Tetragonal LiLaVO4 from first principles

This crystal was built from LiLaTiO4 (P4/nmm) by replacing Ti by V.

Structure relaxed by PBE in a DFT program. Relaxed separately: the machine-learned potential PET-OMat-S and r2SCAN.

Computing times, on virtual CPUs of a shared Intel Xeon (Granite Rapids) server
Method | k-points | One run
PBE | 8×8×3 | 2.7 min on 1 CPU
r2SCAN | 8×8×3 | 2 min on 2 CPUs
HSE06 | 4×4×1 | 6.2 min on 1 CPU
PET-OMat-S | n/a | under 1 s on 1 CPU
One run is the wall time to compute the 14-atom cell from scratch, at fixed geometry with those k-points, plus any analysis of its bands, orbitals and charges, which differs between methods.

The density of states is a broadened average over interpolated bands, and can be 20% or more from the value at the Fermi level itself. The orbitals' densities at the program's own Fermi level add up to more than the PBE density of states. Two such values in three are over 10% too low, and some by half. PBE: This metal's phonons change too much with the k-mesh or smearing to give. PBE often misses the gap of magnetic compounds like this one. Bulk LiLaVO4 was computed with parallel spins. At its relaxed geometry under PBE, the lower of two antiparallel starts ends within 15 meV per magnetic atom, so the true order is left open.

Property | PBE | PET-OMat-S | r2SCAN
Formation energy (eV/atom) | −2.715 | n/a | −2.982
Spin moment per atom (μB) | 0.11 | n/a | 0.14
Volume per atom (Å³) | 12.02 | 12.24 | 11.68
Bulk modulus (GPa) | n/a | 110 | n/a
Density of states within 0.4 eV of E_F (states/eV per atom) | 0.40 | n/a | 0.19

It has no band gap in PBE, and the states at the Fermi level are mainly V d.

At 0 K, PBE finds almost no stiffness against one strain.

The crystal is tetragonal (P4/nmm). Its primitive cell in POSCAR format:
LiLaVO4
1.0
-3.7946 0 0
0 -3.7946 0
0 0 11.6874
Li O V La
2 8 2 2
Direct
0.5 0.5 0.5
0 0 0.5
0 0.5 0.9179
0.5 0 0.0821
0 0.5 0.5575
0.5 0 0.4425
0 0 0.7368
0.5 0.5 0.7368
0.5 0.5 0.2632
0 0 0.2632
0 0.5 0.7073
0.5 0 0.2927
0 0.5 0.1234
0.5 0 0.8766